Au3Ag2Cu2Sn2 (P3m1)

Au3Ag2Cu2Sn2 was modelled from Au3Ag2Cu2In2 (P3m1; itself made from AuIn2 by substitution) by replacing In by Sn.

Method
Structure relaxed by PBEsol in the program VASP. Relaxed separately: the machine-learned potential MACE-MPA-0.

Computing times, on virtual CPUs of a shared server
Method | k-points | One run
PBEsol (VASP) | 8×8×4 | not given
MS2 (GPAW) | 8×8×4 | 16 min on 8 CPUs
MACE-MPA-0 | n/a | under 1 s on 1 CPU
One run is the wall time to compute the 9-atom cell from scratch, at fixed geometry with those k-points, plus any analysis of its bands, orbitals and charges, which differs between methods.

A machine-learned potential finds that this structure, once disturbed, distorts and gains at least 22 meV per atom. The density of states is a broadened average over interpolated bands, and can be 20% or more from the value at the Fermi level itself.

Structure
The crystal is trigonal (P3m1). Its primitive cell in extended XYZ format, in Å:
9
Lattice="4.5731 0 0 -2.2865 3.9604 0 0 0 8.4568" pbc="T T T"
Cu 0 0 5.497
Cu 0 2.64 7.698
Ag 2.287 1.32 3.785
Ag 0 0 2.794
Sn 2.287 1.32 0.903
Sn 0 2.64 4.968
Au 0 0 8.093
Au 2.287 1.32 6.581
Au 0 2.64 1.965

Stability
At 0 K, MACE-MPA-0 finds almost no stiffness against one strain.

Properties
Property | Method and value
Formation energy (eV/atom) | PBEsol gives −0.022, MACE-MPA-0 gives −0.006
Volume per atom (Å³) | PBEsol gives 17.02, MACE-MPA-0 gives 17.99
Density of states at E_F (states/eV per atom) | PBEsol gives 0.26

It has no band gap in PBEsol.